Relaxed structures: Ca2Mg2AsS2Cl

In Ca2Mg2AsS2Cl, every Mg atom was replaced by Zn, Sr or Cd. Each began in the structure of Ca2Mg2AsS2Cl, and the atoms and the lattice relaxed within its symmetry.

Ca2Mg2AsS2Cl (Imm2), relaxed in WC (SIESTA):
{"group": "Imm2", "cell": {"a": 5.472, "b": 5.65, "c": 11.164}, "sites": [["As", "2a", 0, 0, 0.008], ["Ca", "2a", 0, 0, 0.7588], ["Ca", "2b", 0, 0.5, 0.0019], ["Cl", "2a", 0, 0, 0.492], ["Mg", "2a", 0, 0, 0.2375], ["Mg", "2b", 0, 0.5, 0.499], ["S", "2b", 0, 0.5, 0.259], ["S", "2b", 0, 0.5, 0.7438]]}

Ca2Zn2AsS2Cl (Imm2), unstable to distortion according to a learned potential, relaxed in PBEsol (our DFT code):
{"group": "Imm2", "cell": {"a": 5.136, "b": 5.72, "c": 11.785}, "sites": [["As", "2a", 0, 0, 0.0144], ["Ca", "2a", 0, 0, 0.7662], ["Ca", "2b", 0, 0.5, 0.9994], ["Cl", "2a", 0, 0, 0.5275], ["S", "2b", 0, 0.5, 0.2554], ["S", "2b", 0, 0.5, 0.7658], ["Zn", "2a", 0, 0, 0.2164], ["Zn", "2b", 0, 0.5, 0.4549]]}

Ca2Zn2AsS2Cl (Imm2), unstable to distortion according to a learned potential, relaxed in WC (SIESTA) (doubtful: it relaxed to a cell whose proportions differ from the given one's by over 8%):
{"group": "Imm2", "cell": {"a": 5.335, "b": 5.676, "c": 10.94}, "sites": [["As", "2a", 0, 0, 0.0156], ["Ca", "2a", 0, 0, 0.7575], ["Ca", "2b", 0, 0.5, 0.001], ["Cl", "2a", 0, 0, 0.4951], ["S", "2b", 0, 0.5, 0.2635], ["S", "2b", 0, 0.5, 0.7403], ["Zn", "2a", 0, 0, 0.2343], ["Zn", "2b", 0, 0.5, 0.4926]]}

Sr2Ca2AsS2Cl (Imm2), relaxed in PBEsol (our DFT code):
{"group": "Imm2", "cell": {"a": 5.853, "b": 5.946, "c": 11.856}, "sites": [["As", "2a", 0, 0, 0.0056], ["Ca", "2a", 0, 0, 0.2412], ["Ca", "2b", 0, 0.5, 0.5009], ["Cl", "2a", 0, 0, 0.4928], ["S", "2b", 0, 0.5, 0.2572], ["S", "2b", 0, 0.5, 0.7447], ["Sr", "2a", 0, 0, 0.7567], ["Sr", "2b", 0, 0.5, 0.0008]]}

Sr2Ca2AsS2Cl (Imm2), relaxed in WC (SIESTA):
{"group": "Imm2", "cell": {"a": 5.876, "b": 5.962, "c": 11.883}, "sites": [["As", "2a", 0, 0, 0.0057], ["Ca", "2a", 0, 0, 0.2412], ["Ca", "2b", 0, 0.5, 0.501], ["Cl", "2a", 0, 0, 0.4926], ["S", "2b", 0, 0.5, 0.2573], ["S", "2b", 0, 0.5, 0.7447], ["Sr", "2a", 0, 0, 0.7566], ["Sr", "2b", 0, 0.5, 0.0008]]}

Ca2Cd2AsS2Cl (Imm2), unstable to distortion according to a learned potential, relaxed in PBEsol (our DFT code):
{"group": "Imm2", "cell": {"a": 5.235, "b": 5.779, "c": 12.388}, "sites": [["As", "2a", 0, 0, 0.0069], ["Ca", "2a", 0, 0, 0.7669], ["Ca", "2b", 0, 0.5, 0.0018], ["Cd", "2a", 0, 0, 0.2163], ["Cd", "2b", 0, 0.5, 0.4522], ["Cl", "2a", 0, 0, 0.5359], ["S", "2b", 0, 0.5, 0.2424], ["S", "2b", 0, 0.5, 0.7776]]}

Ca2Cd2AsS2Cl (Imm2), unstable to distortion according to a learned potential, relaxed in WC (SIESTA):
{"group": "Imm2", "cell": {"a": 5.288, "b": 5.758, "c": 12.303}, "sites": [["As", "2a", 0, 0, 0.0076], ["Ca", "2a", 0, 0, 0.7656], ["Ca", "2b", 0, 0.5, 0.0005], ["Cd", "2a", 0, 0, 0.2195], ["Cd", "2b", 0, 0.5, 0.4562], ["Cl", "2a", 0, 0, 0.5327], ["S", "2b", 0, 0.5, 0.243], ["S", "2b", 0, 0.5, 0.7748]]}

Ca2Cd2AsS2Cl (Imm2), held on the lattice of Ca2Mg2AsS2Cl, relaxed in r2SCAN (our DFT code):
{"group": "Imm2", "cell": {"a": 5.48, "b": 5.689, "c": 11.211}, "sites": [["As", "2a", 0, 0, 0.0059], ["Ca", "2a", 0, 0, 0.7567], ["Ca", "2b", 0, 0.5, 0.0008], ["Cd", "2a", 0, 0, 0.2346], ["Cd", "2b", 0, 0.5, 0.4946], ["Cl", "2a", 0, 0, 0.5042], ["S", "2b", 0, 0.5, 0.2532], ["S", "2b", 0, 0.5, 0.75]]}

Ca2Cd2AsS2Cl (Imm2), held on the lattice of Ca2Mg2AsS2Cl, relaxed in PBEsol (our DFT code):
{"group": "Imm2", "cell": {"a": 5.444, "b": 5.64, "c": 11.101}, "sites": [["As", "2a", 0, 0, 0.0064], ["Ca", "2a", 0, 0, 0.7564], ["Ca", "2b", 0, 0.5, 0.0004], ["Cd", "2a", 0, 0, 0.2364], ["Cd", "2b", 0, 0.5, 0.4943], ["Cl", "2a", 0, 0, 0.5043], ["S", "2b", 0, 0.5, 0.2532], ["S", "2b", 0, 0.5, 0.7487]]}

Ca2Cd2AsS2Cl (Imm2), held on the lattice of Ca2Mg2AsS2Cl, relaxed in WC (SIESTA):
{"group": "Imm2", "cell": {"a": 5.472, "b": 5.65, "c": 11.164}, "sites": [["As", "2a", 0, 0, 0.0062], ["Ca", "2a", 0, 0, 0.7564], ["Ca", "2b", 0, 0.5, 0.0001], ["Cd", "2a", 0, 0, 0.2369], ["Cd", "2b", 0, 0.5, 0.4948], ["Cl", "2a", 0, 0, 0.5041], ["S", "2b", 0, 0.5, 0.2531], ["S", "2b", 0, 0.5, 0.7485]]}
